Relaxed structures: Au10Zn2Bi

In Au10Zn2Bi, one Zn atom in 4 (site 1 of 2) was replaced by Al or Ga. All runs used one cell of 26 atoms, in which the atoms and the lattice relaxed.

Au10Zn2Bi (P-1), relaxed in PBEsol:
{"group": "P-1", "cell": {"a": 5.456, "b": 6.92, "c": 7.223, "alpha": 81.62, "beta": 67.96, "gamma": 66.93}, "sites": [["Au", "1b", 0, 0, 0.5], ["Au", "1f", 0.5, 0, 0.5], ["Au", "2i", 0.009, 0.6449, 0.3323], ["Au", "2i", 0.2864, 0.2233, 0.2079], ["Au", "2i", 0.3411, 0.6444, 0.6674], ["Au", "2i", 0.4938, 0.2229, 0.7926], ["Bi", "1a", 0, 0, 0], ["Zn", "1c", 0, 0.5, 0], ["Zn", "1e", 0.5, 0.5, 0]]}

Au10Zn2Bi (P-1), relaxed in HSE12s:
{"group": "P-1", "cell": {"a": 5.537, "b": 7.026, "c": 7.292, "alpha": 81.53, "beta": 67.75, "gamma": 66.83}, "sites": [["Au", "1b", 0, 0, 0.5], ["Au", "1f", 0.5, 0, 0.5], ["Au", "2i", 0.0089, 0.6449, 0.3324], ["Au", "2i", 0.2855, 0.2231, 0.2084], ["Au", "2i", 0.3419, 0.6451, 0.667], ["Au", "2i", 0.4935, 0.2236, 0.7916], ["Bi", "1a", 0, 0, 0], ["Zn", "1c", 0, 0.5, 0], ["Zn", "1e", 0.5, 0.5, 0]]}

Au10Zn2Bi (P-1), relaxed in HSE06:
{"group": "P-1", "cell": {"a": 5.534, "b": 7.012, "c": 7.294, "alpha": 81.53, "beta": 67.77, "gamma": 66.78}, "sites": [["Au", "1b", 0, 0, 0.5], ["Au", "1f", 0.5, 0, 0.5], ["Au", "2i", 0.0088, 0.6452, 0.3318], ["Au", "2i", 0.286, 0.223, 0.2081], ["Au", "2i", 0.3413, 0.6451, 0.6677], ["Au", "2i", 0.4938, 0.2232, 0.792], ["Bi", "1a", 0, 0, 0], ["Zn", "1c", 0, 0.5, 0], ["Zn", "1e", 0.5, 0.5, 0]]}

Al substituting for Zn (site 1 of 2) in Au10Zn2Bi (P-1), 1 in 4, relaxed in PBEsol:
26
Lattice="-2.7231 6.3909 -0.0001 -2.7327 -0.0041 6.6616 8.2125 6.4093 0.0021" pbc="T T T"
Zn 1.372 3.2 0.001
Zn 4.022 3.25 0.025
Al 4.117 9.6 0.002
Bi 2.703 6.342 0.112
Au 5.453 5.033 1.328
Au 0.001 7.741 1.317
Au 5.459 7.904 1.438
Au 0.062 4.9 1.46
Au 5.478 10.666 2.01
Au 0.033 2.226 2.222
Au 2.698 8.716 2.186
Au 2.772 3.97 2.388
Au -1.356 6.393 3.331
Au 1.393 6.42 3.337
Au 4.112 6.403 3.332
Au 4.108 12.776 3.328
Au -2.76 2.426 4.275
Au -0.021 4.17 4.441
Au 2.803 10.481 4.479
Au 0.023 8.531 4.654
Au 2.766 4.901 5.227
Au -2.773 7.887 5.203
Au -2.712 5.045 5.346
Au 2.772 7.772 5.337
Bi -2.691 0.054 6.551
Zn -4.01 3.146 6.638

Al substituting for Zn (site 1 of 2) in Au10Zn2Bi (P-1), 1 in 4, relaxed in HSE06:
26
Lattice="-2.7579 6.4637 -0.0025 -2.7691 -0.0072 6.7234 8.3194 6.4831 -0.0018" pbc="T T T"
Zn 1.39 3.237 -0.001
Zn 4.085 3.284 0.019
Al 4.171 9.71 -0.003
Bi 2.75 6.43 0.09
Au 0.01 7.84 1.344
Au 5.531 5.069 1.359
Au 5.513 7.98 1.428
Au 0.053 4.967 1.459
Au 5.541 10.772 2.034
Au 0.027 2.258 2.238
Au 2.741 8.797 2.202
Au 2.803 4.032 2.393
Au 6.921 6.478 3.349
Au -1.373 6.465 3.359
Au 1.41 6.471 3.371
Au 4.166 6.475 3.36
Au -2.791 2.434 4.328
Au -0.015 4.208 4.483
Au 2.833 10.616 4.515
Au 0.032 8.64 4.683
Au 2.819 4.969 5.291
Au -2.799 7.963 5.26
Au -2.756 5.09 5.374
Au 2.8 7.88 5.361
Bi -2.738 0.036 6.631
Zn -4.074 3.182 6.702

Ga substituting for Zn (site 1 of 2) in Au10Zn2Bi (P-1), 1 in 4, relaxed in PBEsol:
26
Lattice="-2.6697 6.3745 -0.003 -2.7286 -0.0289 6.673 8.252 6.4808 0.0002" pbc="T T T"
Zn -1.287 3.16 0.004
Zn 1.382 3.22 0.015
Zn 4.052 3.269 0.032
Ga 4.177 9.653 0.011
Bi 2.739 6.38 0.058
Au 0.092 4.964 1.417
Au 5.499 5.038 1.387
Au 0.027 7.802 1.381
Au 5.457 7.908 1.411
Au -0.035 2.282 2.246
Au 5.618 10.637 2.159
Au 2.802 4.083 2.337
Au 2.682 8.714 2.257
Au -1.321 6.392 3.344
Au 4.139 6.44 3.347
Au 6.872 6.476 3.316
Au 1.408 6.412 3.376
Au 5.468 8.788 4.378
Au 0.059 4.14 4.472
Au 2.922 10.561 4.462
Au -0.006 8.611 4.558
Au -2.665 4.976 5.307
Au 2.814 4.978 5.286
Au -2.734 7.821 5.272
Au 2.786 7.848 5.31
Bi -2.666 0.031 6.651

Ga substituting for Zn (site 1 of 2) in Au10Zn2Bi (P-1), 1 in 4, relaxed in HSE12s:
26
Lattice="-2.7049 6.5031 -0.0059 -2.7551 -0.0285 6.7184 8.3599 6.6111 0.0124" pbc="T T T"
Zn -1.328 3.238 0.011
Zn 1.412 3.298 0.017
Zn 4.142 3.295 0.022
Bi -2.347 6.592 0.008
Bi 3.151 6.577 0.022
Ga 4.255 9.889 0.022
Au 0.07 5.058 1.421
Au 0.025 7.993 1.436
Au 5.516 8.069 1.435
Au 5.579 5.095 1.458
Au -0.119 2.324 2.266
Au 2.789 4.227 2.278
Au 2.667 8.853 2.284
Au 5.629 10.813 2.254
Au -1.362 6.503 3.356
Au 1.401 6.513 3.412
Au 4.167 6.569 3.378
Au 6.941 6.613 3.374
Au 0.031 4.208 4.505
Au -0.067 8.826 4.492
Au 5.481 8.899 4.476
Au 2.882 10.791 4.495
Au -2.709 5.018 5.3
Au 2.844 5.081 5.343
Au -2.739 7.969 5.317
Au 2.777 8.049 5.321

Ga substituting for Zn (site 1 of 2) in Au10Zn2Bi (P-1), 1 in 4, relaxed in HSE06:
26
Lattice="-2.6935 6.4817 -0.0068 -2.7539 -0.0337 6.7241 8.3613 6.6047 0.0095" pbc="T T T"
Zn -1.316 3.218 0.012
Zn 1.419 3.293 0.015
Zn 4.143 3.296 0.023
Bi -2.35 6.571 0.005
Bi 3.125 6.569 0.024
Ga 4.273 9.872 0.016
Au 0.081 5.045 1.418
Au 0.034 7.965 1.43
Au 5.516 8.051 1.429
Au 5.589 5.091 1.451
Au 5.651 10.791 2.248
Au -0.122 2.316 2.265
Au 2.801 4.217 2.274
Au 2.669 8.836 2.288
Au -1.35 6.483 3.355
Au 1.408 6.495 3.414
Au 4.174 6.554 3.377
Au 6.943 6.603 3.374
Au 0.044 4.193 4.512
Au -0.067 8.801 4.499
Au 5.481 8.886 4.476
Au 2.908 10.765 4.503
Au -2.692 5.008 5.308
Au 2.853 5.071 5.345
Au -2.733 7.938 5.323
Au 2.779 8.021 5.326
